Ba2Pt3AgSn4 (P-4m2)

The starting structure is a calculated one from the Alexandria database (agm004516093).

How was it computed?
We optimised the atoms and lattice with plane-wave r2SCAN in our DFT code, keeping the symmetry. For comparison we relaxed it with PBEsol (our DFT code), r2SCAN+D3(BJ)+SOC (our DFT code) and the hybrid HSEsol+SOC (our DFT code).

Computing times, on virtual CPUs of a shared AMD EPYC server
Method | k-points | One run
r2SCAN (our DFT code) | 7×7×3 | 99 s on 1 CPU
r2SCAN (GPAW) | 7×7×3 | not given
PBEsol (our DFT code) | 7×7×3 | 53 s on 1 CPU
MS-PBEl (VASP) | 7×7×3 | not given
r2SCAN+D3(BJ)+SOC (our DFT code) | 7×7×3 | 2.1 min on 2 CPUs
HSE06 (our DFT code) | 7×7×3 | 73 s on 8 CPUs
HSEsol+SOC (our DFT code) | 7×7×3 | 4.6 min on 16 CPUs
One run is the wall time to compute the 10-atom cell from scratch, at fixed geometry with those k-points, plus any analysis of its bands, orbitals and charges, which differs between methods.

HSEsol+SOC tends to make a metal's bands too wide and its moments too large, so a GGA is often nearer to measurement. HSEsol is HSE06's screened hybrid on PBEsol in place of PBE. The density of states is a broadened average over interpolated bands, and can be 20% or more from the value at the Fermi level itself.

Where are the atoms?
data_Ba2Pt3AgSn4
_symmetry_space_group_name_H-M 'P-4m2'
_symmetry_Int_Tables_number 115
_cell_length_a 4.796
_cell_length_b 4.796
_cell_length_c 10.743
_cell_angle_alpha 90
_cell_angle_beta 90
_cell_angle_gamma 90
loop_
_atom_site_label
_atom_site_fract_x
_atom_site_fract_y
_atom_site_fract_z
Ag1 0.5 0.5 0
Sn1 0.5 0.5 0.5
Sn2 0 0 0.5
Sn3 0.5 0 0.1273
Ba1 0 0.5 0.2485
Pt1 0 0 0
Pt2 0.5 0 0.3793

What is known of its stability?
At 0 K, PBEsol finds a vibration that is very soft or unstable.

What does the calculation predict?
Property | r2SCAN | PBEsol | r2SCAN+D3(BJ)+SOC | HSEsol+SOC
Formation energy (eV/atom) | −0.759 | −0.727 | −0.741 | n/a
Volume per atom (Å³) | 24.71 | 24.04 | 24.20 | 23.76
Density of states at E_F (states/eV per atom) | 0.47 | 0.50 | 0.46 | 0.40

It has no band gap in r2SCAN. It has none in HSE06 or HSEsol+SOC either.